Relaxed structures: HfSTe

One point defect at a time was put into a sheet of HfSTe: S vacancy; Hf vacancy. The perfect cell has 36 atoms. Its lattice was held, and the atoms relaxed.

A neutral S vacancy in a sheet of HfSTe, 36-atom cell, relaxed in PBEsol (GPAW):
35
Lattice="11.2083 6.4711 0 -11.2083 6.4711 0 0 0 16.2338" pbc="T T F"
S -3.736 6.471 6.395
S 3.736 6.471 6.395
S -1.922 3.199 6.525
S 1.922 3.199 6.525
S -5.663 3.27 6.463
S 5.663 3.27 6.463
S 0 6.403 6.463
S -7.477 6.536 6.525
S 7.477 6.536 6.525
S -1.809 9.678 6.525
S 1.809 9.678 6.525
Hf -7.519 4.341 7.795
Hf 0 4.26 7.795
Hf 7.519 4.341 7.795
Hf -3.813 4.375 7.781
Hf 3.813 4.375 7.781
Hf -1.882 7.453 7.781
Hf 1.882 7.453 7.781
Hf -5.514 7.586 7.781
Hf 5.514 7.586 7.781
Hf -2.187 1.263 8.055
Hf 2.187 1.263 8.055
Hf 0 10.417 8.055
Te 0 2.106 9.659
Te -9.385 5.418 9.659
Te -5.618 5.413 9.692
Te -1.879 5.37 9.692
Te 1.879 5.37 9.692
Te 5.618 5.413 9.692
Te 9.385 5.418 9.659
Te -3.712 8.63 9.692
Te 3.712 8.63 9.692
Te -3.917 2.261 9.827
Te 3.917 2.261 9.827
Te 0 8.42 9.827

A neutral Hf vacancy in a sheet of HfSTe, 36-atom cell, relaxed in PBEsol (GPAW):
35
Lattice="11.2083 6.4711 0 -11.2083 6.4711 0 0 0 16.2338" pbc="T T F"
S 1.868 3.418 6.387
S -7.315 6.38 6.387
S 11.051 6.38 6.387
S -1.86 3.231 6.515
S 5.596 3.231 6.515
S 1.868 9.716 6.515
S -3.668 6.439 6.587
S 7.404 6.439 6.587
S -0.006 6.546 6.587
S 3.742 6.546 6.587
S -1.93 9.664 6.587
S 5.666 9.664 6.587
Hf 0.087 4.288 7.724
Hf 3.649 4.288 7.724
Hf -7.452 4.402 7.724
Hf -5.67 7.488 7.724
Hf 9.406 7.488 7.724
Hf -0.021 10.874 7.724
Hf -3.685 4.285 7.876
Hf 7.422 4.285 7.876
Hf -1.868 7.55 7.935
Hf 5.604 7.55 7.935
Hf 1.868 7.608 7.876
Te 0.17 2.059 9.635
Te 3.566 2.059 9.635
Te -9.34 5.589 9.635
Te -5.62 5.402 9.726
Te 1.868 5.374 9.726
Te 9.356 5.402 9.726
Te -3.629 2.119 9.785
Te -1.782 5.319 9.785
Te 5.518 5.319 9.785
Te -3.843 8.59 9.785
Te 0.021 8.74 9.785
Te 3.715 8.74 9.785
